Relaxed structures: RbFeGaF6

Shear strain was applied to RbFeGaF6 between [0001] and [1-100]. The strain is the decrease of the right angle between them, in hundredths of a radian. Only the atoms relaxed in the strained cells.

RbFeGaF6 (P312), spin-polarized, relaxed in PBEsol:
{"group": "P312", "cell": {"a": 5.373, "c": 5.966}, "sites": [["F", "6l", 0.3924, 0.0216, 0.6791], ["Fe", "1d", "1/3", "2/3", 0.5], ["Ga", "1f", "2/3", "1/3", 0.5], ["Rb", "1a", 0, 0, 0]]}

RbFeGaF6 (P312), +1.2% shear strain between [0001] and [1-100], spin-polarized, relaxed in HSE06:
9
Lattice="0.0282 4.6831 2.7038 -0.0282 -4.6831 2.7038 6.0328 0.036 0" pbc="T T T"
Rb 0 -0.002 0.006
F 4.083 1.752 1.132
F 1.968 2.851 1.771
F 1.967 0.127 2.062
Fe 3.007 -1.544 2.705
Ga 3.026 1.578 2.711
F 4.094 0.144 3.34
F 4.09 2.859 3.637
F 1.952 1.747 4.266

RbFeGaF6 (P312), +1.2% shear strain between [0001] and [1-100], spin-polarized, relaxed in PBEsol:
9
Lattice="0.0279 4.6536 2.6867 -0.0279 -4.6536 2.6867 5.9655 0.0358 0" pbc="T T T"
Rb 0 0 0.004
F 4.054 1.745 1.108
F 1.929 2.844 1.751
F 1.925 0.113 2.049
Fe 2.973 -1.534 2.685
Ga 2.992 1.569 2.693
F 4.062 0.124 3.321
F 4.067 2.846 3.625
F 1.917 1.744 4.257

RbFeGaF6 (P312), +1.2% shear strain between [0001] and [1-100], spin-polarized, relaxed in r2SCAN:
9
Lattice="0.028 4.6484 2.6838 -0.028 -4.6484 2.6838 5.9917 0.0357 0" pbc="T T T"
Rb 0 -0.002 0.011
F 4.059 1.736 1.112
F 1.945 2.838 1.762
F 1.953 0.115 2.034
Fe 2.987 -1.535 2.685
Ga 3.005 1.565 2.694
F 4.082 0.145 3.325
F 4.067 2.854 3.607
F 1.925 1.724 4.24

RbFeGaF6 (P312), +2.4% shear strain between [0001] and [1-100], spin-polarized, relaxed in HSE06:
9
Lattice="0.0565 4.6831 2.7038 -0.0565 -4.6831 2.7038 6.0328 0.072 0" pbc="T T T"
Rb 0 -0.002 0.007
F 4.094 1.765 1.134
F 1.987 2.874 1.77
F 1.969 0.151 2.061
Fe 2.998 -1.526 2.705
Ga 3.035 1.595 2.712
F 4.096 0.156 3.34
F 4.106 2.871 3.638
F 1.961 1.77 4.265

RbFeGaF6 (P312), +2.4% shear strain between [0001] and [1-100], spin-polarized, relaxed in PBEsol:
9
Lattice="0.0558 4.6536 2.6867 -0.0558 -4.6536 2.6867 5.9655 0.0716 0" pbc="T T T"
Rb 0 0 0.005
F 4.064 1.758 1.11
F 1.947 2.867 1.749
F 1.926 0.137 2.048
Fe 2.964 -1.516 2.685
Ga 3.001 1.586 2.694
F 4.064 0.136 3.321
F 4.082 2.86 3.626
F 1.925 1.766 4.256

RbFeGaF6 (P312), +2.4% shear strain between [0001] and [1-100], spin-polarized, relaxed in r2SCAN:
9
Lattice="0.0561 4.6484 2.6838 -0.0561 -4.6484 2.6838 5.9917 0.0715 0" pbc="T T T"
Rb 0 -0.003 0.012
F 4.07 1.749 1.114
F 1.964 2.861 1.759
F 1.953 0.14 2.033
Fe 2.978 -1.516 2.685
Ga 3.014 1.582 2.695
F 4.083 0.157 3.325
F 4.083 2.867 3.608
F 1.933 1.747 4.239

RbFeGaF6 (P312), +3.6% shear strain between [0001] and [1-100], spin-polarized, relaxed in HSE06:
9
Lattice="0.0847 4.6831 2.7038 -0.0847 -4.6831 2.7038 6.0328 0.108 0" pbc="T T T"
Rb 0 -0.001 0.007
F 4.104 1.779 1.135
F 2.005 2.896 1.768
F 1.97 0.175 2.06
Fe 2.988 -1.508 2.704
Ga 3.045 1.613 2.713
F 4.097 0.167 3.341
F 4.123 2.884 3.638
F 1.969 1.794 4.264

RbFeGaF6 (P312), +3.6% shear strain between [0001] and [1-100], spin-polarized, relaxed in PBEsol:
9
Lattice="0.0838 4.6536 2.6867 -0.0838 -4.6536 2.6867 5.9655 0.1074 0" pbc="T T T"
Rb 0 0 0.005
F 4.074 1.772 1.112
F 1.965 2.888 1.746
F 1.927 0.16 2.048
Fe 2.955 -1.498 2.684
Ga 3.011 1.603 2.695
F 4.066 0.148 3.321
F 4.099 2.873 3.626
F 1.933 1.789 4.256

RbFeGaF6 (P312), +3.6% shear strain between [0001] and [1-100], spin-polarized, relaxed in r2SCAN:
9
Lattice="0.0841 4.6484 2.6838 -0.0841 -4.6484 2.6838 5.9917 0.1072 0" pbc="T T T"
Rb 0 -0.003 0.013
F 4.08 1.763 1.116
F 1.983 2.883 1.757
F 1.954 0.164 2.032
Fe 2.968 -1.498 2.684
Ga 3.024 1.6 2.696
F 4.084 0.168 3.325
F 4.1 2.88 3.608
F 1.942 1.771 4.239
